Relaxed structures: Mn2FeSn

Films of Mn2FeSn with (100) faces were cut to different thicknesses. Each has the bulk's composition, and bare surfaces. Indices refer to the conventional cell of the ordered crystal (Ama2). On the hexagonal axes of the simpler crystal in which Mn and Fe aren't told apart, (100) is of the type {0001}. The in-plane lattice was held at the bulk's, and all atoms relaxed.

The (100) surface of Mn2FeSn (Ama2), 4.3 Å film, spin-polarized, relaxed in PBE (VASP):
8
Lattice="5.4431 0 0 -2.7216 4.7156 0 0 0 15.1472" pbc="T T F"
Sn -0.006 3.122 6.084
Mn 1.388 0.785 6.486
Mn 2.719 3.135 6.533
Fe 4.064 0.783 6.7
Fe 1.342 3.933 8.448
Mn -0.003 1.581 8.614
Mn -1.333 3.931 8.661
Sn 2.716 1.593 9.063

The (100) surface of Mn2FeSn (Ama2), 6.4 Å film, spin-polarized, relaxed in PBE (VASP):
12
Lattice="5.4431 0 0 -2.7216 4.7156 0 0 0 17.2943" pbc="T T F"
Sn 0.009 3.135 6.156
Mn 1.354 0.758 6.381
Mn 2.735 3.153 6.427
Fe 4.25 0.668 6.644
Sn 2.664 1.592 8.647
Mn -0.061 1.661 8.647
Fe 1.33 3.992 8.647
Mn -1.576 4.061 8.647
Fe 4.25 0.668 10.65
Mn 1.354 0.758 10.913
Mn 2.735 3.153 10.868
Sn 0.009 3.135 11.138

The (100) surface of Mn2FeSn (Ama2), 8.6 Å film, spin-polarized, relaxed in PBE (VASP):
16
Lattice="5.4431 0 0 -2.7216 4.7156 0 0 0 19.4415" pbc="T T F"
Sn -0.008 3.121 6.086
Mn 1.353 0.773 6.318
Mn 2.697 3.13 6.395
Fe 4.094 0.736 6.597
Mn -1.427 3.968 8.523
Mn -0.006 1.51 8.554
Fe 1.483 4 8.573
Sn 2.701 1.563 8.721
Sn -0.021 3.152 10.721
Mn 1.294 0.748 10.919
Fe 4.205 0.715 10.868
Mn 2.716 3.206 10.888
Fe 1.372 3.979 12.845
Mn -0.024 1.586 13.046
Mn -1.369 3.943 13.124
Sn 2.714 1.594 13.355
